Relaxed structures: Bi4S3Se3

In a sheet of Bi4S3Se3, a fraction x of the Bi atoms was replaced by Sb. Every composition used one cell of 20 atoms with 8 of these sites, and the atoms and the in-plane lattice relaxed.

A sheet of Bi4S3Se3, relaxed in rVV10:
20
Lattice="4.1117 0 0 0 11.3613 0 0 0 23.9132" pbc="T T F"
Se 0 2.298 6.327
Bi 2.056 0.564 7.252
S 2.056 5.261 7.548
Se 0 9.745 8.41
Bi 0 3.991 8.753
Bi 2.056 7.633 9.39
Se 2.056 1.572 9.79
S 0 6.276 10.619
Bi 0 10.883 10.994
S 2.056 9.113 11.688
Se 0 3.417 12.293
Bi 2.056 5.3 13.117
S 2.056 0.507 13.493
S 0 7.169 14.368
Bi 0 1.88 14.712
Bi 2.056 9.505 15.279
Se 2.056 4.036 15.656
Se 0 10.82 16.685
Bi 0 6.209 16.77
S 2.056 7.827 17.547

A sheet of Bi5Sb3S6Se6, relaxed in rVV10:
20
Lattice="4.0634 0 0 0 11.3924 0 0 0 23.8738" pbc="T T F"
Se 0 2.391 6.381
Bi 2.032 0.609 7.282
S 2.032 5.187 7.572
Se 0 9.826 8.431
Sb 0 4.006 8.725
Bi 2.032 7.654 9.397
Se 2.032 1.547 9.834
S 0 6.267 10.578
Sb 0 10.916 10.917
S 2.032 9.195 11.61
Se 0 3.402 12.285
Bi 2.032 5.265 13.15
S 2.032 0.498 13.479
S 0 7.165 14.426
Bi 0 1.88 14.712
Bi 2.032 9.559 15.255
Se 2.032 4.052 15.667
Sb 0 6.261 16.739
Se 0 10.838 16.707
S 2.032 7.799 17.483

A sheet of Bi3Sb5S6Se6, relaxed in rVV10:
20
Lattice="4.0261 0 0 0 11.303 0 0 0 23.6054" pbc="T T F"
Se 0 2.254 6.288
Sb 2.013 0.557 7.177
S 2.013 5.187 7.368
Se 0 9.684 8.3
Sb 0 4.044 8.533
Sb 2.013 7.667 9.358
Se 2.013 1.536 9.626
S 0 6.241 10.424
Bi 0 10.873 10.837
S 2.013 9.006 11.539
Se 0 3.361 12.138
Bi 2.013 5.28 12.984
S 2.013 0.528 13.338
S 0 7.095 14.298
Sb 0 1.927 14.472
Bi 2.013 9.521 15.187
Se 2.013 3.977 15.473
Sb 0 6.156 16.6
Se 0 10.822 16.598
S 2.013 7.703 17.362

A sheet of BiSb7S6Se6, relaxed in rVV10:
20
Lattice="3.9996 0 0 0 11.3542 0 0 0 23.3249" pbc="T T F"
Se 0 2.299 6.168
Sb 2 0.58 7.029
S 2 5.182 7.255
Se 0 9.764 8.174
Sb 0 4.038 8.431
Sb 2 7.687 9.202
Se 2 1.491 9.499
S 0 6.296 10.291
Sb 0 10.871 10.614
S 2 9.109 11.327
Se 0 3.379 12.003
Bi 2 5.312 12.87
S 2 0.519 13.226
S 0 7.148 14.126
Sb 0 1.877 14.284
Sb 2 9.515 15.16
Se 2 4.068 15.36
Sb 0 6.175 16.405
Se 0 10.815 16.447
S 2 7.809 17.174

A sheet of Sb4S3Se3, relaxed in rVV10:
20
Lattice="3.9864 0 0 0 11.3764 0 0 0 23.2029" pbc="T T F"
Se 0 2.323 6.104
Sb 1.993 0.595 6.981
S 1.993 5.217 7.185
Se 0 9.802 8.097
Sb 0 4.053 8.351
Sb 1.993 7.674 9.155
Se 1.993 1.518 9.445
S 0 6.312 10.24
Sb 0 10.883 10.531
S 1.993 9.135 11.265
Se 0 3.442 12.003
Sb 1.993 5.268 12.876
S 1.993 0.539 13.149
S 0 7.115 14.063
Sb 0 1.854 14.24
Sb 1.993 9.493 15.049
Se 1.993 4.098 15.279
Se 0 10.801 16.34
Sb 0 6.194 16.353
S 1.993 7.841 17.097
